Relaxed structures: ScInGaAlO6

One point defect at a time was put into ScInGaAlO6: In-on-Al antisite; Ga-on-Sc antisite; In-on-Ga antisite. The perfect cell has 40 atoms. Its lattice was held, and the atoms relaxed.

A neutral In-on-Al antisite in ScInGaAlO6 (R3), 40-atom cell, relaxed in PBEsol (VASP):
{"group": "R3", "cell": {"a": 10.337, "c": 13.749}, "sites": [["Al", "9b", 0.167, 0.3347, 0.4818], ["Ga", "3a", 0, 0, 0.361], ["Ga", "9b", 0.0066, 0.5026, 0.3561], ["In", "3a", 0, 0, 0.1414], ["In", "3a", 0, 0, 0.8596], ["In", "9b", 0.1689, 0.8288, 0.194], ["O", "9b", 0.0005, 0.1466, 0.2557], ["O", "9b", 0.0016, 0.8276, 0.4165], ["O", "9b", 0.0059, 0.3383, 0.0837], ["O", "9b", 0.0063, 0.8202, 0.0794], ["O", "9b", 0.0336, 0.6882, 0.5772], ["O", "9b", 0.0353, 0.189, 0.58], ["O", "9b", 0.1569, 0.4692, 0.5808], ["O", "9b", 0.1669, 0.1546, 0.7467], ["Sc", "3a", 0, 0, 0.6468], ["Sc", "9b", 0.1665, 0.8315, 0.9786]]}

A neutral Ga-on-Sc antisite in ScInGaAlO6 (R3), 40-atom cell, relaxed in PBEsol (VASP):
{"group": "R3", "cell": {"a": 10.337, "c": 13.749}, "sites": [["Al", "3a", 0, 0, 0.149], ["Al", "9b", 0.0001, 0.5008, 0.1488], ["Ga", "3a", 0, 0, 0.358], ["Ga", "3a", 0, 0, 0.6463], ["Ga", "9b", 0.003, 0.5002, 0.3583], ["In", "3a", 0, 0, 0.859], ["In", "9b", 0.1673, 0.3355, 0.1956], ["O", "9b", 0.0011, 0.826, 0.4151], ["O", "9b", 0.006, 0.8399, 0.0812], ["O", "9b", 0.01, 0.3433, 0.0828], ["O", "9b", 0.0308, 0.1819, 0.5844], ["O", "9b", 0.0332, 0.6878, 0.5777], ["O", "9b", 0.145, 0.01, 0.2466], ["O", "9b", 0.1544, 0.4653, 0.5791], ["O", "9b", 0.164, 0.1549, 0.746], ["Sc", "9b", 0.0006, 0.5011, 0.6469]]}

A neutral In-on-Ga antisite in ScInGaAlO6 (R3), 40-atom cell, relaxed in PBEsol (VASP):
{"group": "R3", "cell": {"a": 10.337, "c": 13.749}, "sites": [["Al", "3a", 0, 0, 0.1478], ["Al", "9b", 0.1677, 0.8307, 0.484], ["Ga", "9b", 0.0003, 0.5006, 0.3594], ["In", "3a", 0, 0, 0.3654], ["In", "3a", 0, 0, 0.861], ["In", "9b", 0.0017, 0.5016, 0.8616], ["O", "9b", 0.0028, 0.3258, 0.4137], ["O", "9b", 0.0068, 0.8429, 0.0806], ["O", "9b", 0.0317, 0.1866, 0.5774], ["O", "9b", 0.033, 0.689, 0.5819], ["O", "9b", 0.143, 0.6671, 0.0835], ["O", "9b", 0.1504, 0.0155, 0.2423], ["O", "9b", 0.1572, 0.4674, 0.5795], ["O", "9b", 0.1642, 0.1584, 0.7492], ["Sc", "3a", 0, 0, 0.6467], ["Sc", "9b", 0.0041, 0.5016, 0.6465]]}
